Relaxed structures: BeCd2HgTe4

One point defect at a time was put into BeCd2HgTe4: Te vacancy (next to 1 Be); Hg-on-Te antisite (next to 2 Cd and 2 Hg). The perfect cell has 32 atoms. Its lattice was held, and the atoms relaxed.

BeCd2HgTe4 (Pmm2), relaxed in r2SCAN (VASP):
{"group": "Pmm2", "cell": {"a": 4.446, "b": 8.931, "c": 6.395}, "sites": [["Be", "1a", 0, 0, 0.9938], ["Cd", "2h", 0.5, 0.2297, 0.4988], ["Hg", "1b", 0, 0.5, 0.9996], ["Te", "1c", 0.5, 0, 0.1951], ["Te", "1d", 0.5, 0.5, 0.272], ["Te", "2g", 0, 0.2245, 0.771]]}

A neutral Te vacancy (next to 1 Be) in BeCd2HgTe4 (Pmm2), 32-atom cell, relaxed in r2SCAN (VASP):
31
Lattice="-8.8925 0 -6.3949 8.8925 0 -6.3949 0 -8.9308 -6.3949" pbc="T T T"
Cd -2.113 -7.04 -16.18
Cd 2.113 -7.04 -16.18
Be 0 -8.584 -13.108
Hg 0 -4.469 -12.721
Be 0 -0.06 -12.742
Te -4.411 -6.976 -11.338
Te 0 -6.995 -11.323
Te 4.411 -6.976 -11.338
Te 0 -2.054 -11.323
Cd -2.288 -2.307 -9.631
Cd 2.288 -2.307 -9.631
Cd -2.241 -6.777 -9.534
Cd 2.241 -6.777 -9.534
Cd -6.371 -2.176 -9.425
Cd 6.371 -2.176 -9.425
Te -6.734 -4.643 -8.195
Te 6.734 -4.643 -8.195
Te -1.862 -4.496 -7.96
Te 1.862 -4.496 -7.96
Te -2.191 -0.108 -7.716
Te 2.191 -0.108 -7.716
Te -6.638 -0.036 -7.671
Te 6.638 -0.036 -7.671
Hg -4.314 -4.715 -6.745
Hg 4.314 -4.715 -6.745
Be -4.397 -0.054 -6.318
Be 4.397 -0.054 -6.318
Te 0 -6.896 -5.168
Te -4.414 -2.164 -5.057
Te 4.414 -2.164 -5.057
Hg 0 -2.052 -4.914

A neutral Te vacancy (next to 1 Be) in BeCd2HgTe4 (Pmm2), 32-atom cell, relaxed in PBEsol (VASP):
31
Lattice="-8.8161 0 -6.3309 8.8161 0 -6.3309 0 -8.8348 -6.3309" pbc="T T T"
Cd -2.084 -6.981 -16.023
Cd 2.084 -6.981 -16.023
Be 0 -8.571 -12.916
Hg 0 -4.411 -12.652
Be 0 -0.065 -12.632
Te -4.378 -6.913 -11.229
Te 0 -6.894 -11.219
Te 4.378 -6.913 -11.229
Te 0 -2.036 -11.214
Cd -2.258 -2.309 -9.526
Cd 2.258 -2.309 -9.526
Cd -2.219 -6.712 -9.448
Cd 2.219 -6.712 -9.448
Cd -6.351 -2.169 -9.349
Cd 6.351 -2.169 -9.349
Te -6.644 -4.615 -8.111
Te 6.644 -4.615 -8.111
Te -1.804 -4.473 -7.861
Te 1.804 -4.473 -7.861
Te -2.18 -0.127 -7.637
Te 2.18 -0.127 -7.637
Te -6.587 -0.044 -7.594
Te 6.587 -0.044 -7.594
Hg -4.248 -4.628 -6.627
Hg 4.248 -4.628 -6.627
Be -4.361 -0.064 -6.287
Be 4.361 -0.064 -6.287
Te 0 -6.8 -5.146
Te -4.381 -2.148 -5.005
Te 4.381 -2.148 -5.005
Hg 0 -1.73 -4.832

A neutral Hg-on-Te antisite (next to 2 Cd and 2 Hg) in BeCd2HgTe4 (Pmm2), 32-atom cell, relaxed in r2SCAN (VASP):
{"group": "Fmm2", "cell": {"a": 17.785, "b": 17.862, "c": 12.79}, "sites": [["Be", "16e", 0.1294, 0.2471, 0.883], ["Cd", "8c", 0, 0.1397, 0.1311], ["Cd", "8c", 0, 0.1561, 0.6037], ["Cd", "16e", 0.2487, 0.1293, 0.6334], ["Hg", "4a", 0, 0, 0.6627], ["Hg", "8d", 0.0777, 0, 0.8871], ["Hg", "8d", 0.1341, 0, 0.3616], ["Te", "4a", 0, 0, 0.2397], ["Te", "8b", 0.25, 0.25, 0.2778], ["Te", "8c", 0, 0.2435, 0.784], ["Te", "8d", 0.2255, 0, 0.755], ["Te", "16e", 0.1265, 0.138, 0.998], ["Te", "16e", 0.1292, 0.1368, 0.4849]]}

A neutral Hg-on-Te antisite (next to 2 Cd and 2 Hg) in BeCd2HgTe4 (Pmm2), 32-atom cell, relaxed in PBEsol (VASP):
{"group": "Fmm2", "cell": {"a": 17.632, "b": 17.67, "c": 12.662}, "sites": [["Be", "16e", 0.1287, 0.2469, 0.8817], ["Cd", "8c", 0, 0.1398, 0.1306], ["Cd", "8c", 0, 0.1551, 0.6044], ["Cd", "16e", 0.2492, 0.1291, 0.6334], ["Hg", "4a", 0, 0, 0.6661], ["Hg", "8d", 0.0786, 0, 0.885], ["Hg", "8d", 0.1333, 0, 0.3638], ["Te", "4a", 0, 0, 0.2399], ["Te", "8b", 0.25, 0.25, 0.278], ["Te", "8c", 0, 0.2438, 0.7847], ["Te", "8d", 0.2254, 0, 0.7562], ["Te", "16e", 0.1264, 0.1372, 0.997], ["Te", "16e", 0.1296, 0.1371, 0.4851]]}
